Relaxed structures: Ni7Ge2Si2

Hydrostatic pressure was applied to Ni7Ge2Si2. The atoms and the lattice relaxed at each pressure.

Ni7Ge2Si2 (P3m1), unstable to distortion according to a learned potential, relaxed in r2SCAN (VASP):
{"group": "P3m1", "cell": {"a": 3.889, "c": 9.837}, "sites": [["Ge", "1a", 0, 0, 0.7592], ["Ge", "1c", "2/3", "1/3", 0.5035], ["Ni", "1a", 0, 0, 0.4902], ["Ni", "1b", "1/3", "2/3", 0.1205], ["Ni", "1b", "1/3", "2/3", 0.3674], ["Ni", "1b", "1/3", "2/3", 0.6268], ["Ni", "1b", "1/3", "2/3", 0.8837], ["Ni", "1c", "2/3", "1/3", 0.2381], ["Ni", "1c", "2/3", "1/3", 0.7636], ["Si", "1a", 0, 0, 0.245], ["Si", "1c", "2/3", "1/3", 0.0022]]}

Ni7Ge2Si2 (P3m1), at 3 GPa, relaxed in r2SCAN (VASP):
{"group": "P3m1", "cell": {"a": 3.872, "c": 9.771}, "sites": [["Ge", "1a", 0, 0, 0.7599], ["Ge", "1c", "2/3", "1/3", 0.5032], ["Ni", "1a", 0, 0, 0.4905], ["Ni", "1b", "1/3", "2/3", 0.1206], ["Ni", "1b", "1/3", "2/3", 0.3677], ["Ni", "1b", "1/3", "2/3", 0.6268], ["Ni", "1b", "1/3", "2/3", 0.8836], ["Ni", "1c", "2/3", "1/3", 0.2389], ["Ni", "1c", "2/3", "1/3", 0.7628], ["Si", "1a", 0, 0, 0.2436], ["Si", "1c", "2/3", "1/3", 0.0023]]}

Ni7Ge2Si2 (P3m1), at 3 GPa, relaxed in PBEsol (VASP):
{"group": "P3m1", "cell": {"a": 3.869, "c": 9.721}, "sites": [["Ge", "1a", 0, 0, 0.7633], ["Ge", "1c", "2/3", "1/3", 0.5033], ["Ni", "1a", 0, 0, 0.4906], ["Ni", "1b", "1/3", "2/3", 0.1209], ["Ni", "1b", "1/3", "2/3", 0.3682], ["Ni", "1b", "1/3", "2/3", 0.6264], ["Ni", "1b", "1/3", "2/3", 0.8829], ["Ni", "1c", "2/3", "1/3", 0.24], ["Ni", "1c", "2/3", "1/3", 0.761], ["Si", "1a", 0, 0, 0.2413], ["Si", "1c", "2/3", "1/3", 0.0022]]}

Ni7Ge2Si2 (P3m1), at 6 GPa, relaxed in r2SCAN (VASP):
{"group": "P3m1", "cell": {"a": 3.856, "c": 9.709}, "sites": [["Ge", "1a", 0, 0, 0.7618], ["Ge", "1c", "2/3", "1/3", 0.5033], ["Ni", "1a", 0, 0, 0.4903], ["Ni", "1b", "1/3", "2/3", 0.1206], ["Ni", "1b", "1/3", "2/3", 0.3679], ["Ni", "1b", "1/3", "2/3", 0.6266], ["Ni", "1b", "1/3", "2/3", 0.8835], ["Ni", "1c", "2/3", "1/3", 0.2397], ["Ni", "1c", "2/3", "1/3", 0.7618], ["Si", "1a", 0, 0, 0.2422], ["Si", "1c", "2/3", "1/3", 0.0023]]}

Ni7Ge2Si2 (P3m1), at 9 GPa, relaxed in r2SCAN (VASP):
{"group": "P3m1", "cell": {"a": 3.841, "c": 9.653}, "sites": [["Ge", "1a", 0, 0, 0.7627], ["Ge", "1c", "2/3", "1/3", 0.5032], ["Ni", "1a", 0, 0, 0.4904], ["Ni", "1b", "1/3", "2/3", 0.1207], ["Ni", "1b", "1/3", "2/3", 0.3682], ["Ni", "1b", "1/3", "2/3", 0.6266], ["Ni", "1b", "1/3", "2/3", 0.8834], ["Ni", "1c", "2/3", "1/3", 0.2403], ["Ni", "1c", "2/3", "1/3", 0.7611], ["Si", "1a", 0, 0, 0.241], ["Si", "1c", "2/3", "1/3", 0.0023]]}

Ni7Ge2Si2 (P3m1), at 9 GPa, relaxed in PBEsol (VASP):
{"group": "P3m1", "cell": {"a": 3.838, "c": 9.611}, "sites": [["Ge", "1a", 0, 0, 0.7653], ["Ge", "1c", "2/3", "1/3", 0.5029], ["Ni", "1a", 0, 0, 0.491], ["Ni", "1b", "1/3", "2/3", 0.1209], ["Ni", "1b", "1/3", "2/3", 0.3686], ["Ni", "1b", "1/3", "2/3", 0.6264], ["Ni", "1b", "1/3", "2/3", 0.8828], ["Ni", "1c", "2/3", "1/3", 0.2412], ["Ni", "1c", "2/3", "1/3", 0.7597], ["Si", "1a", 0, 0, 0.2389], ["Si", "1c", "2/3", "1/3", 0.0022]]}
